Crystal record: Sn3Si2Ge4C3 (Cm)

This crystal was modelled from SnGe2C (R3m; itself made from C by substitution) by replacing 33.3% of the Ge by Si in an ordered pattern.

Method
We optimised the atoms and lattice with plane-wave r2SCAN in our DFT code, keeping the symmetry. For comparison we relaxed it with the hybrid HSE06 (our DFT code).

Computing times, on virtual CPUs of a shared AMD EPYC server
Method | k-points | One run
r2SCAN (our DFT code) | 6×6×5 | 2.5 min on 1 CPU
LAK (VASP) | 6×6×5 | not given
HSE03 (our DFT code) | 6×6×5 | 1.8 min on 8 CPUs
HSE06 (our DFT code) | 6×6×5 | 2.1 min on 8 CPUs
One run is the wall time to compute the 12-atom cell from scratch, at fixed geometry with those k-points, plus any analysis of its bands, orbitals and charges, which differs between methods.

The formation energy's elemental references include diamond-cubic C. HSE06 tends to make a metal's bands too wide and its moments too large, so a GGA is often nearer to measurement.

Properties
Formation energy (eV/atom): r2SCAN gives 0.377, HSE06 gives 0.427
Volume per atom (Å³): r2SCAN gives 18.78, HSE06 gives 18.68

It has no band gap in r2SCAN. It has none in HSE03 or HSE06 either.

Stability
At 0 K, r2SCAN finds no imaginary vibration at the zone centre. In r2SCAN it is unstable against its elements.

Structure
data_Sn3Si2Ge4C3
_symmetry_space_group_name_H-M 'Cm'
_symmetry_Int_Tables_number 8
_cell_length_a 6.495
_cell_length_b 11.249
_cell_length_c 6.537
_cell_angle_alpha 90
_cell_angle_beta 109.34
_cell_angle_gamma 90
loop_
_atom_site_label
_atom_site_fract_x
_atom_site_fract_y
_atom_site_fract_z
C1 0.1752 0.1664 0.0261
C2 0.6731 0 0.0183
Ge1 0.157 0.3291 0.482
Ge2 0.1683 0 0.4827
Si1 0.2775 0.1664 0.3325
Ge3 0.7807 0 0.3416
Sn1 0.3025 0.333 0.9088
Sn2 0.3038 0 0.9088